Relaxed structures: HfTi4NbN6

In HfTi4NbN6, one Hf atom in 4 was replaced by V, Zr or Pb. All runs used one cell of 48 atoms, in which the atoms and the lattice relaxed.

HfTi4NbN6 (P4mm), relaxed in r2SCAN:
{"group": "P4mm", "cell": {"a": 3.064, "c": 12.969}, "sites": [["Hf", "1a", 0, 0, 0.6619], ["N", "1a", 0, 0, 0.1682], ["N", "1a", 0, 0, 0.4941], ["N", "1a", 0, 0, 0.8355], ["N", "1b", 0.5, 0.5, 0.0107], ["N", "1b", 0.5, 0.5, 0.3283], ["N", "1b", 0.5, 0.5, 0.6636], ["Nb", "1b", 0.5, 0.5, 0.848], ["Ti", "1a", 0, 0, 0.0034], ["Ti", "1a", 0, 0, 0.3316], ["Ti", "1b", 0.5, 0.5, 0.1684], ["Ti", "1b", 0.5, 0.5, 0.4863]]}

HfTi4NbN6 (P4mm), relaxed in PBEsol:
{"group": "P4mm", "cell": {"a": 3.045, "c": 12.852}, "sites": [["Hf", "1a", 0, 0, 0.6637], ["N", "1a", 0, 0, 0.1677], ["N", "1a", 0, 0, 0.4938], ["N", "1a", 0, 0, 0.838], ["N", "1b", 0.5, 0.5, 0.0089], ["N", "1b", 0.5, 0.5, 0.3294], ["N", "1b", 0.5, 0.5, 0.6624], ["Nb", "1b", 0.5, 0.5, 0.8443], ["Ti", "1a", 0, 0, 0.0044], ["Ti", "1a", 0, 0, 0.3308], ["Ti", "1b", 0.5, 0.5, 0.1689], ["Ti", "1b", 0.5, 0.5, 0.4879]]}

HfTi4NbN6 (P4mm), relaxed in HSE03:
{"group": "P4mm", "cell": {"a": 3.05, "c": 12.906}, "sites": [["Hf", "1a", 0, 0, 0.6627], ["N", "1a", 0, 0, 0.1681], ["N", "1a", 0, 0, 0.4939], ["N", "1a", 0, 0, 0.8362], ["N", "1b", 0.5, 0.5, 0.0113], ["N", "1b", 0.5, 0.5, 0.3277], ["N", "1b", 0.5, 0.5, 0.6634], ["Nb", "1b", 0.5, 0.5, 0.8482], ["Ti", "1a", 0, 0, 0.0025], ["Ti", "1a", 0, 0, 0.332], ["Ti", "1b", 0.5, 0.5, 0.1682], ["Ti", "1b", 0.5, 0.5, 0.4858]]}

HfTi4NbN6 (P4mm), relaxed in HSE06:
{"group": "P4mm", "cell": {"a": 3.048, "c": 12.909}, "sites": [["Hf", "1b", 0.5, 0.5, 0.6627], ["N", "1a", 0, 0, 0.0116], ["N", "1a", 0, 0, 0.3274], ["N", "1a", 0, 0, 0.6635], ["N", "1b", 0.5, 0.5, 0.1682], ["N", "1b", 0.5, 0.5, 0.4941], ["N", "1b", 0.5, 0.5, 0.8359], ["Nb", "1a", 0, 0, 0.8487], ["Ti", "1a", 0, 0, 0.1681], ["Ti", "1a", 0, 0, 0.4854], ["Ti", "1b", 0.5, 0.5, 0.0021], ["Ti", "1b", 0.5, 0.5, 0.3323]]}

V substituting for Hf in HfTi4NbN6 (P4mm), 1 in 4, relaxed in r2SCAN:
{"group": "I4mm", "cell": {"a": 6.094, "c": 25.845}, "sites": [["Hf", "2a", 0, 0, 0.6692], ["Hf", "4b", 0, 0.5, 0.1679], ["N", "2a", 0, 0, 0.0846], ["N", "2a", 0, 0, 0.2538], ["N", "2a", 0, 0, 0.415], ["N", "2a", 0, 0, 0.5823], ["N", "2a", 0, 0, 0.7531], ["N", "2a", 0, 0, 0.9152], ["N", "4b", 0, 0.5, 0.0817], ["N", "4b", 0, 0.5, 0.2523], ["N", "4b", 0, 0.5, 0.4164], ["N", "8c", 0.2462, 0.2462, 0.1686], ["N", "8c", 0.25, 0.25, 0.9954], ["N", "8c", 0.25, 0.25, 0.3347], ["Nb", "8c", 0.2468, 0.2468, 0.0777], ["Ti", "2a", 0, 0, 0.3332], ["Ti", "2a", 0, 0, 0.4981], ["Ti", "2a", 0, 0, 0.8341], ["Ti", "2a", 0, 0, 0.9968], ["Ti", "4b", 0, 0.5, 0.3341], ["Ti", "4b", 0, 0.5, 0.4989], ["Ti", "8c", 0.2447, 0.2447, 0.2545], ["Ti", "8c", 0.2488, 0.2488, 0.9158], ["V", "2a", 0, 0, 0.1757]]}

V substituting for Hf in HfTi4NbN6 (P4mm), 1 in 4, relaxed in PBEsol:
{"group": "I4mm", "cell": {"a": 6.056, "c": 25.632}, "sites": [["Hf", "2a", 0, 0, 0.6685], ["Hf", "4b", 0, 0.5, 0.1675], ["N", "2a", 0, 0, 0.0842], ["N", "2a", 0, 0, 0.2531], ["N", "2a", 0, 0, 0.4152], ["N", "2a", 0, 0, 0.5814], ["N", "2a", 0, 0, 0.7531], ["N", "2a", 0, 0, 0.9156], ["N", "4b", 0, 0.5, 0.0807], ["N", "4b", 0, 0.5, 0.2525], ["N", "4b", 0, 0.5, 0.4164], ["N", "8c", 0.2443, 0.2443, 0.1687], ["N", "8c", 0.2499, 0.2499, 0.9961], ["N", "8c", 0.2499, 0.2499, 0.3345], ["Nb", "8c", 0.2479, 0.2479, 0.0791], ["Ti", "2a", 0, 0, 0.3333], ["Ti", "2a", 0, 0, 0.4981], ["Ti", "2a", 0, 0, 0.8344], ["Ti", "2a", 0, 0, 0.9968], ["Ti", "4b", 0, 0.5, 0.3344], ["Ti", "4b", 0, 0.5, 0.4982], ["Ti", "8c", 0.2459, 0.2459, 0.254], ["Ti", "8c", 0.2489, 0.2489, 0.9157], ["V", "2a", 0, 0, 0.1747]]}

V substituting for Hf in HfTi4NbN6 (P4mm), 1 in 4, relaxed in HSE03:
{"group": "I4mm", "cell": {"a": 6.066, "c": 25.723}, "sites": [["Hf", "2a", 0, 0, 0.6691], ["Hf", "4b", 0, 0.5, 0.1673], ["N", "2a", 0, 0, 0.0845], ["N", "2a", 0, 0, 0.2548], ["N", "2a", 0, 0, 0.4147], ["N", "2a", 0, 0, 0.5822], ["N", "2a", 0, 0, 0.7534], ["N", "2a", 0, 0, 0.9148], ["N", "4b", 0, 0.5, 0.0812], ["N", "4b", 0, 0.5, 0.2523], ["N", "4b", 0, 0.5, 0.4166], ["N", "8c", 0.2461, 0.2461, 0.1687], ["N", "8c", 0.25, 0.25, 0.4952], ["N", "8c", 0.25, 0.25, 0.8348], ["Nb", "8c", 0.2469, 0.2469, 0.0776], ["Ti", "2a", 0, 0, 0.3328], ["Ti", "2a", 0, 0, 0.4984], ["Ti", "2a", 0, 0, 0.8339], ["Ti", "2a", 0, 0, 0.9971], ["Ti", "4b", 0, 0.5, 0.3341], ["Ti", "4b", 0, 0.5, 0.4993], ["Ti", "8c", 0.2429, 0.2429, 0.2543], ["Ti", "8c", 0.248, 0.248, 0.9159], ["V", "2a", 0, 0, 0.1772]]}

V substituting for Hf in HfTi4NbN6 (P4mm), 1 in 4, relaxed in HSE06:
{"group": "I4mm", "cell": {"a": 6.061, "c": 25.724}, "sites": [["Hf", "2a", 0, 0, 0.6692], ["Hf", "4b", 0, 0.5, 0.1674], ["N", "2a", 0, 0, 0.0849], ["N", "2a", 0, 0, 0.255], ["N", "2a", 0, 0, 0.4146], ["N", "2a", 0, 0, 0.5824], ["N", "2a", 0, 0, 0.7535], ["N", "2a", 0, 0, 0.9147], ["N", "4b", 0, 0.5, 0.0815], ["N", "4b", 0, 0.5, 0.2522], ["N", "4b", 0, 0.5, 0.4166], ["N", "8c", 0.2464, 0.2464, 0.1687], ["N", "8c", 0.2499, 0.2499, 0.8348], ["N", "8c", 0.25, 0.25, 0.4949], ["Nb", "8c", 0.2465, 0.2465, 0.0772], ["Ti", "2a", 0, 0, 0.3326], ["Ti", "2a", 0, 0, 0.4985], ["Ti", "2a", 0, 0, 0.8338], ["Ti", "2a", 0, 0, 0.9972], ["Ti", "4b", 0, 0.5, 0.334], ["Ti", "4b", 0, 0.5, 0.4996], ["Ti", "8c", 0.2422, 0.2422, 0.2544], ["Ti", "8c", 0.2479, 0.2479, 0.9159], ["V", "2a", 0, 0, 0.1776]]}

Zr substituting for Hf in HfTi4NbN6 (P4mm), 1 in 4, relaxed in r2SCAN:
{"group": "I4mm", "cell": {"a": 6.133, "c": 25.929}, "sites": [["Hf", "2a", 0, 0, 0.6692], ["Hf", "4b", 0, 0.5, 0.1689], ["N", "2a", 0, 0, 0.0805], ["N", "2a", 0, 0, 0.2537], ["N", "2a", 0, 0, 0.416], ["N", "2a", 0, 0, 0.5821], ["N", "2a", 0, 0, 0.7532], ["N", "2a", 0, 0, 0.9159], ["N", "4b", 0, 0.5, 0.082], ["N", "4b", 0, 0.5, 0.253], ["N", "4b", 0, 0.5, 0.416], ["N", "8c", 0.2477, 0.2477, 0.6684], ["N", "8c", 0.2499, 0.2499, 0.9948], ["N", "8c", 0.25, 0.25, 0.3357], ["Nb", "8c", 0.2498, 0.2498, 0.5764], ["Ti", "2a", 0, 0, 0.3345], ["Ti", "2a", 0, 0, 0.4981], ["Ti", "2a", 0, 0, 0.8344], ["Ti", "2a", 0, 0, 0.9979], ["Ti", "4b", 0, 0.5, 0.3343], ["Ti", "4b", 0, 0.5, 0.4982], ["Ti", "8c", 0.2489, 0.2489, 0.2568], ["Ti", "8c", 0.2499, 0.2499, 0.4157], ["Zr", "2a", 0, 0, 0.1681]]}

Zr substituting for Hf in HfTi4NbN6 (P4mm), 1 in 4, relaxed in PBEsol:
{"group": "I4mm", "cell": {"a": 6.094, "c": 25.714}, "sites": [["Hf", "2a", 0, 0, 0.6684], ["Hf", "4b", 0, 0.5, 0.1682], ["N", "2a", 0, 0, 0.0795], ["N", "2a", 0, 0, 0.2538], ["N", "2a", 0, 0, 0.4162], ["N", "2a", 0, 0, 0.581], ["N", "2a", 0, 0, 0.7534], ["N", "2a", 0, 0, 0.9161], ["N", "4b", 0, 0.5, 0.081], ["N", "4b", 0, 0.5, 0.2532], ["N", "4b", 0, 0.5, 0.4162], ["N", "8c", 0.248, 0.248, 0.6689], ["N", "8c", 0.25, 0.25, 0.9957], ["N", "8c", 0.25, 0.25, 0.3352], ["Nb", "8c", 0.2498, 0.2498, 0.0781], ["Ti", "2a", 0, 0, 0.3349], ["Ti", "2a", 0, 0, 0.4976], ["Ti", "2a", 0, 0, 0.8348], ["Ti", "2a", 0, 0, 0.9974], ["Ti", "4b", 0, 0.5, 0.3346], ["Ti", "4b", 0, 0.5, 0.4978], ["Ti", "8c", 0.2491, 0.2491, 0.2559], ["Ti", "8c", 0.2498, 0.2498, 0.4156], ["Zr", "2a", 0, 0, 0.1674]]}

Zr substituting for Hf in HfTi4NbN6 (P4mm), 1 in 4, relaxed in HSE03:
{"group": "I4mm", "cell": {"a": 6.105, "c": 25.798}, "sites": [["Hf", "2a", 0, 0, 0.6688], ["Hf", "4b", 0, 0.5, 0.1685], ["N", "2a", 0, 0, 0.0805], ["N", "2a", 0, 0, 0.2536], ["N", "2a", 0, 0, 0.416], ["N", "2a", 0, 0, 0.5818], ["N", "2a", 0, 0, 0.7533], ["N", "2a", 0, 0, 0.9159], ["N", "4b", 0, 0.5, 0.0817], ["N", "4b", 0, 0.5, 0.2531], ["N", "4b", 0, 0.5, 0.416], ["N", "8c", 0.2482, 0.2482, 0.6685], ["N", "8c", 0.2499, 0.2499, 0.9945], ["N", "8c", 0.25, 0.25, 0.836], ["Nb", "8c", 0.2499, 0.2499, 0.5763], ["Ti", "2a", 0, 0, 0.3342], ["Ti", "2a", 0, 0, 0.4986], ["Ti", "2a", 0, 0, 0.8342], ["Ti", "2a", 0, 0, 0.9984], ["Ti", "4b", 0, 0.5, 0.3341], ["Ti", "4b", 0, 0.5, 0.4987], ["Ti", "8c", 0.2489, 0.2489, 0.2569], ["Ti", "8c", 0.2498, 0.2498, 0.4159], ["Zr", "2a", 0, 0, 0.1678]]}

Zr substituting for Hf in HfTi4NbN6 (P4mm), 1 in 4, relaxed in HSE06:
{"group": "I4mm", "cell": {"a": 6.1, "c": 25.805}, "sites": [["Hf", "2a", 0, 0, 0.6689], ["Hf", "4b", 0, 0.5, 0.1686], ["N", "2a", 0, 0, 0.0808], ["N", "2a", 0, 0, 0.2534], ["N", "2a", 0, 0, 0.416], ["N", "2a", 0, 0, 0.5821], ["N", "2a", 0, 0, 0.7532], ["N", "2a", 0, 0, 0.9159], ["N", "4b", 0, 0.5, 0.082], ["N", "4b", 0, 0.5, 0.253], ["N", "4b", 0, 0.5, 0.4159], ["N", "8c", 0.2482, 0.2482, 0.6683], ["N", "8c", 0.2499, 0.2499, 0.9943], ["N", "8c", 0.25, 0.25, 0.8362], ["Nb", "8c", 0.2498, 0.2498, 0.5759], ["Ti", "2a", 0, 0, 0.334], ["Ti", "2a", 0, 0, 0.4989], ["Ti", "2a", 0, 0, 0.834], ["Ti", "2a", 0, 0, 0.9987], ["Ti", "4b", 0, 0.5, 0.334], ["Ti", "4b", 0, 0.5, 0.499], ["Ti", "8c", 0.2489, 0.2489, 0.2571], ["Ti", "8c", 0.2498, 0.2498, 0.4159], ["Zr", "2a", 0, 0, 0.168]]}

Pb substituting for Hf in HfTi4NbN6 (P4mm), 1 in 4, relaxed in r2SCAN:
{"group": "I4mm", "cell": {"a": 6.006, "c": 29.243}, "sites": [["Hf", "2a", 0, 0, 0.6653], ["Hf", "4b", 0, 0.5, 0.1961], ["N", "2a", 0, 0, 0.0539], ["N", "2a", 0, 0, 0.269], ["N", "2a", 0, 0, 0.4122], ["N", "2a", 0, 0, 0.5927], ["N", "2a", 0, 0, 0.7696], ["N", "2a", 0, 0, 0.9118], ["N", "4b", 0, 0.5, 0.0648], ["N", "4b", 0, 0.5, 0.2664], ["N", "4b", 0, 0.5, 0.4122], ["N", "8c", 0.2386, 0.2386, 0.6903], ["N", "8c", 0.249, 0.249, 0.9839], ["N", "8c", 0.2495, 0.2495, 0.8403], ["Nb", "8c", 0.2377, 0.2377, 0.5555], ["Pb", "2a", 0, 0, 0.1487], ["Ti", "2a", 0, 0, 0.34], ["Ti", "2a", 0, 0, 0.4836], ["Ti", "2a", 0, 0, 0.8401], ["Ti", "2a", 0, 0, 0.9836], ["Ti", "4b", 0, 0.5, 0.3378], ["Ti", "4b", 0, 0.5, 0.4863], ["Ti", "8c", 0.2488, 0.2488, 0.2684], ["Ti", "8c", 0.2497, 0.2497, 0.4122]]}

Pb substituting for Hf in HfTi4NbN6 (P4mm), 1 in 4, relaxed in PBEsol:
{"group": "I4mm", "cell": {"a": 5.971, "c": 29.004}, "sites": [["Hf", "2a", 0, 0, 0.6649], ["Hf", "4b", 0, 0.5, 0.1959], ["N", "2a", 0, 0, 0.0551], ["N", "2a", 0, 0, 0.2684], ["N", "2a", 0, 0, 0.4121], ["N", "2a", 0, 0, 0.5914], ["N", "2a", 0, 0, 0.7692], ["N", "2a", 0, 0, 0.9119], ["N", "4b", 0, 0.5, 0.0646], ["N", "4b", 0, 0.5, 0.2666], ["N", "4b", 0, 0.5, 0.4122], ["N", "8c", 0.2382, 0.2382, 0.6907], ["N", "8c", 0.2495, 0.2495, 0.8402], ["N", "8c", 0.2496, 0.2496, 0.9842], ["Nb", "8c", 0.2398, 0.2398, 0.5558], ["Pb", "2a", 0, 0, 0.1485], ["Ti", "2a", 0, 0, 0.34], ["Ti", "2a", 0, 0, 0.4827], ["Ti", "2a", 0, 0, 0.84], ["Ti", "2a", 0, 0, 0.9835], ["Ti", "4b", 0, 0.5, 0.338], ["Ti", "4b", 0, 0.5, 0.4861], ["Ti", "8c", 0.2488, 0.2488, 0.2682], ["Ti", "8c", 0.2498, 0.2498, 0.4123]]}

Pb substituting for Hf in HfTi4NbN6 (P4mm), 1 in 4, relaxed in HSE03:
{"group": "I4mm", "cell": {"a": 5.975, "c": 29.21}, "sites": [["Hf", "2a", 0, 0, 0.6648], ["Hf", "4b", 0, 0.5, 0.1965], ["N", "2a", 0, 0, 0.0537], ["N", "2a", 0, 0, 0.2698], ["N", "2a", 0, 0, 0.4119], ["N", "2a", 0, 0, 0.5917], ["N", "2a", 0, 0, 0.7704], ["N", "2a", 0, 0, 0.9118], ["N", "4b", 0, 0.5, 0.0648], ["N", "4b", 0, 0.5, 0.2668], ["N", "4b", 0, 0.5, 0.4122], ["N", "8c", 0.2388, 0.2388, 0.6906], ["N", "8c", 0.2493, 0.2493, 0.9835], ["N", "8c", 0.2495, 0.2495, 0.8405], ["Nb", "8c", 0.2387, 0.2387, 0.5548], ["Pb", "2a", 0, 0, 0.1487], ["Ti", "2a", 0, 0, 0.3406], ["Ti", "2a", 0, 0, 0.4822], ["Ti", "2a", 0, 0, 0.8407], ["Ti", "2a", 0, 0, 0.9829], ["Ti", "4b", 0, 0.5, 0.3372], ["Ti", "4b", 0, 0.5, 0.4869], ["Ti", "8c", 0.2492, 0.2492, 0.2687], ["Ti", "8c", 0.2495, 0.2495, 0.4124]]}

Pb substituting for Hf in HfTi4NbN6 (P4mm), 1 in 4, relaxed in HSE06:
{"group": "I4mm", "cell": {"a": 5.972, "c": 29.201}, "sites": [["Hf", "2a", 0, 0, 0.6647], ["Hf", "4b", 0, 0.5, 0.1966], ["N", "2a", 0, 0, 0.0537], ["N", "2a", 0, 0, 0.2699], ["N", "2a", 0, 0, 0.4119], ["N", "2a", 0, 0, 0.5917], ["N", "2a", 0, 0, 0.7704], ["N", "2a", 0, 0, 0.9118], ["N", "4b", 0, 0.5, 0.0652], ["N", "4b", 0, 0.5, 0.2667], ["N", "4b", 0, 0.5, 0.4122], ["N", "8c", 0.2389, 0.2389, 0.6904], ["N", "8c", 0.2492, 0.2492, 0.9835], ["N", "8c", 0.2495, 0.2495, 0.8405], ["Nb", "8c", 0.2388, 0.2388, 0.5547], ["Pb", "2a", 0, 0, 0.1489], ["Ti", "2a", 0, 0, 0.3406], ["Ti", "2a", 0, 0, 0.4821], ["Ti", "2a", 0, 0, 0.8408], ["Ti", "2a", 0, 0, 0.9827], ["Ti", "4b", 0, 0.5, 0.337], ["Ti", "4b", 0, 0.5, 0.4872], ["Ti", "8c", 0.2492, 0.2492, 0.2687], ["Ti", "8c", 0.2495, 0.2495, 0.4124]]}
